Computed properties of SrFeOTe (Cmcm)

SrFeOTe was modelled from SrCuOS (Cmcm; itself made from SrCuO2 by substitution) by replacing S by Te, then replacing Cu by Ni, then replacing Ni by Fe.

How was it computed?
Our DFT code relaxed the cell in PBEsol, with our DFT code's soft PAW datasets, plane waves to 420 eV, Gaussian smearing of 0.1 eV. That geometry also served for PBE+U (GPAW; U = 4.0 eV on Fe 3d, U = 6.2 eV on Ni 3d) and r2SCAN (our DFT code). A copy was also relaxed with the machine-learned potential CHGNet 0.3.0.

Computing times, on virtual CPUs of a shared Intel Xeon (Granite Rapids) server
Method | k-points | One run
PBEsol (our DFT code) | 8×9×8 | 2.7 min on 2 CPUs
PBE+U (GPAW) | 8×9×8 | not given
r2SCAN (our DFT code) | 8×9×8 | 94 s on 6 CPUs
HSEsol (our DFT code) | 4×5×4 | 3.6 min on 8 CPUs
CHGNet 0.3.0 | n/a | under 1 s on 1 CPU
One run is the wall time to compute the 8-atom cell from scratch, at fixed geometry with those k-points, plus any analysis of its bands, orbitals and charges, which differs between methods.

The density of states is a broadened average over interpolated bands, and can be 20% or more from the value at the Fermi level itself. Bulk SrFeOTe was computed with parallel spins. At its relaxed geometry under PBEsol, the lower of two antiparallel starts ends about 35 meV per magnetic atom higher, and no other order was tried.

What does the calculation predict?
Property | Method and value
Formation energy (eV/atom) | PBEsol gives −1.130
Spin moment per atom (μB) | PBEsol gives 0.73, PBE+U gives 0.99, r2SCAN gives 0.96
Volume per atom (Å³) | PBEsol gives 21.64, CHGNet 0.3.0 gives 24.76
Bulk modulus (GPa) | CHGNet 0.3.0 gives 35
Density of states at E_F (states/eV per atom) | PBEsol gives 0.64, PBE+U gives 0.06, r2SCAN gives 0.33

It has no band gap in PBEsol, and the states at the Fermi level are mainly Fe d.

What is known of its stability?
At 0 K, CHGNet 0.3.0 finds no imaginary vibration in a supercell of 32 atoms.

Where are the atoms?
The crystal is orthorhombic, Cmcm (No. 63), with a = 4.472 Å, b = 19.130 Å, c = 4.048 Å. Its sites are O 4c (0, 0.0481, 1/4); Te 4c (0, 0.1850, 3/4); Fe 4c (0, 0.0506, 3/4); Sr 4c (0, 0.6205, 1/4).